Relaxed structures: Sn

The crystal structure of Sn was changed from P63/mmc to hcp, bcc or fcc. The composition was held, and the atoms and the lattice relaxed within each structure's symmetry.

Sn (P63/mmc), started as P63/mmc, relaxed in WC (Quantum ESPRESSO):
{"group": "P6_3/mmc", "cell": {"a": 4.609, "c": 7.567}, "sites": [["Sn", "4f", "1/3", "2/3", 0.0626]]}

Sn (P63/mmc), started as P63/mmc, relaxed in TPSS (VASP):
{"group": "P6_3/mmc", "cell": {"a": 4.667, "c": 7.655}, "sites": [["Sn", "4f", "1/3", "2/3", 0.0624]]}

Sn (P63/mmc), started as hcp, relaxed in WC (Quantum ESPRESSO):
{"group": "P6_3/mmc", "cell": {"a": 3.382, "c": 5.296}, "sites": [["Sn", "2c", "1/3", "2/3", 0.25]]}

Sn (P63/mmc), started as hcp, relaxed in TPSS (VASP):
{"group": "P6_3/mmc", "cell": {"a": 3.41, "c": 5.343}, "sites": [["Sn", "2c", "1/3", "2/3", 0.25]]}

Sn (Im-3m), unstable to distortion according to a learned potential, relaxed in WC (Quantum ESPRESSO):
{"group": "Im-3m", "cell": {"a": 3.74}, "sites": [["Sn", "2a", 0, 0, 0]]}

Sn (Im-3m), unstable to distortion according to a learned potential, relaxed in TPSS (VASP):
{"group": "Im-3m", "cell": {"a": 3.77}, "sites": [["Sn", "2a", 0, 0, 0]]}

Sn (Fm-3m), relaxed in r2SCAN (VASP):
{"group": "Fm-3m", "cell": {"a": 4.785}, "sites": [["Sn", "4a", 0, 0, 0]]}

Sn (Fm-3m), relaxed in WC (Quantum ESPRESSO):
{"group": "Fm-3m", "cell": {"a": 4.737}, "sites": [["Sn", "4a", 0, 0, 0]]}

Sn (Fm-3m), relaxed in TPSS (VASP):
{"group": "Fm-3m", "cell": {"a": 4.771}, "sites": [["Sn", "4a", 0, 0, 0]]}
